Relaxed structures: PdNiSi2

The outermost plane of Pd on both faces of a (010) film of PdNiSi2 was replaced by Ru, Ir or Pt. The film has 16 atoms in its cell. They relaxed, at the in-plane lattice that an earlier step gave it.

A (010) film of PdNiSi2, about 12 Å thick (on the ordered crystal's own axes), relaxed in PBEsol (VASP):
16
Lattice="5.3513 0 0 0 3.3678 0 0 0 23.9008" pbc="T T F"
Pd 5.175 1.684 6.695
Si 3.582 0 7.223
Si 1.761 1.684 8.075
Ni 0.083 0 8.702
Ni 2.746 0 9.378
Si 4.399 1.684 9.888
Si 0.971 0 10.813
Pd 2.688 1.684 11.582
Pd 0.013 1.684 12.319
Si 3.646 0 13.088
Si 1.723 1.684 14.013
Ni 0.07 0 14.523
Ni 2.758 0 15.199
Si 4.437 1.684 15.826
Si 0.907 0 16.678
Pd 2.5 1.684 17.206

A (010) film of PdNiSi2, about 12 Å thick (on the ordered crystal's own axes), relaxed in optB88-vdW (SIESTA):
16
Lattice="5.3513 0 0 0 3.3678 0 0 0 23.9008" pbc="T T F"
Pd 5.214 1.684 6.434
Si 3.544 0 6.987
Si 1.77 1.684 7.887
Ni 0.059 0 8.577
Ni 2.746 0 9.245
Si 4.388 1.684 9.82
Si 0.981 0 10.736
Pd 2.702 1.684 11.576
Pd 0.027 1.684 12.325
Si 3.657 0 13.165
Si 1.712 1.684 14.081
Ni 0.07 0 14.656
Ni 2.735 0 15.324
Si 4.446 1.684 16.014
Si 0.869 0 16.914
Pd 2.538 1.684 17.467

A (010) film of PdNiSi2, about 12 Å thick (on the ordered crystal's own axes), with Ru for the outermost Pd, relaxed in PBEsol (VASP):
16
Lattice="5.3513 0 0 0 3.3678 0 0 0 23.511" pbc="T T F"
Ru 5.216 1.684 6.463
Si 3.717 0 7.028
Si 1.683 1.684 7.85
Ni 0.065 0 8.553
Ni 2.706 0 9.126
Si 4.383 1.684 9.671
Si 0.959 0 10.635
Pd 2.678 1.684 11.362
Pd 0.002 1.684 12.149
Si 3.634 0 12.876
Si 1.707 1.684 13.84
Ni 0.031 0 14.385
Ni 2.74 0 14.958
Si 4.359 1.684 15.661
Si 1.041 0 16.483
Ru 2.54 1.684 17.048

A (010) film of PdNiSi2, about 12 Å thick (on the ordered crystal's own axes), with Ru for the outermost Pd, relaxed in optB88-vdW (SIESTA):
16
Lattice="5.3513 0 0 0 3.3678 0 0 0 23.511" pbc="T T F"
Ru 5.245 1.684 6.224
Si 3.712 0 6.808
Si 1.692 1.684 7.661
Ni 0.038 0 8.432
Ni 2.705 0 8.995
Si 4.366 1.684 9.616
Si 0.965 0 10.554
Pd 2.683 1.684 11.364
Pd 0.007 1.684 12.147
Si 3.64 0 12.957
Si 1.69 1.684 13.895
Ni 0.029 0 14.516
Ni 2.713 0 15.079
Si 4.368 1.684 15.85
Si 1.036 0 16.703
Ru 2.57 1.684 17.287

A (010) film of PdNiSi2, about 12 Å thick (on the ordered crystal's own axes), with Ir for the outermost Pd, relaxed in PBEsol (VASP):
16
Lattice="5.3513 0 0 0 3.3678 0 0 0 23.511" pbc="T T F"
Ir 5.188 1.684 6.512
Si 3.685 0 7.002
Si 1.708 1.684 7.852
Ni 0.069 0 8.552
Ni 2.719 0 9.119
Si 4.389 1.684 9.693
Si 0.969 0 10.63
Pd 2.679 1.684 11.365
Pd 0.003 1.684 12.146
Si 3.645 0 12.881
Si 1.713 1.684 13.818
Ni 0.043 0 14.392
Ni 2.745 0 14.959
Si 4.384 1.684 15.659
Si 1.009 0 16.509
Ir 2.512 1.684 16.999

A (010) film of PdNiSi2, about 12 Å thick (on the ordered crystal's own axes), with Ir for the outermost Pd, relaxed in optB88-vdW (SIESTA):
16
Lattice="5.3513 0 0 0 3.3678 0 0 0 23.511" pbc="T T F"
Ir 5.217 1.684 6.277
Si 3.683 0 6.778
Si 1.712 1.684 7.668
Ni 0.045 0 8.429
Ni 2.716 0 8.984
Si 4.371 1.684 9.631
Si 0.975 0 10.547
Pd 2.686 1.684 11.367
Pd 0.011 1.684 12.144
Si 3.651 0 12.964
Si 1.696 1.684 13.88
Ni 0.04 0 14.527
Ni 2.721 0 15.082
Si 4.388 1.684 15.843
Si 1.007 0 16.733
Ir 2.541 1.684 17.234

A (010) film of PdNiSi2, about 12 Å thick (on the ordered crystal's own axes), with Pt for the outermost Pd, relaxed in PBEsol (VASP):
16
Lattice="5.3513 0 0 0 3.3678 0 0 0 23.511" pbc="T T F"
Pt 5.169 1.684 6.53
Si 3.596 0 6.965
Si 1.762 1.684 7.845
Ni 0.07 0 8.529
Ni 2.743 0 9.136
Si 4.394 1.684 9.703
Si 0.983 0 10.611
Pd 2.689 1.684 11.386
Pd 0.013 1.684 12.125
Si 3.658 0 12.899
Si 1.719 1.684 13.808
Ni 0.068 0 14.375
Ni 2.745 0 14.982
Si 4.437 1.684 15.666
Si 0.92 0 16.546
Pt 2.493 1.684 16.981

A (010) film of PdNiSi2, about 12 Å thick (on the ordered crystal's own axes), with Pt for the outermost Pd, relaxed in optB88-vdW (SIESTA):
16
Lattice="5.3513 0 0 0 3.3678 0 0 0 23.511" pbc="T T F"
Pt 5.201 1.684 6.275
Si 3.569 0 6.724
Si 1.768 1.684 7.666
Ni 0.054 0 8.409
Ni 2.742 0 9
Si 4.379 1.684 9.635
Si 0.993 0 10.533
Pd 2.699 1.684 11.386
Pd 0.024 1.684 12.125
Si 3.669 0 12.978
Si 1.703 1.684 13.876
Ni 0.067 0 14.511
Ni 2.73 0 15.102
Si 4.443 1.684 15.845
Si 0.893 0 16.787
Pt 2.525 1.684 17.236
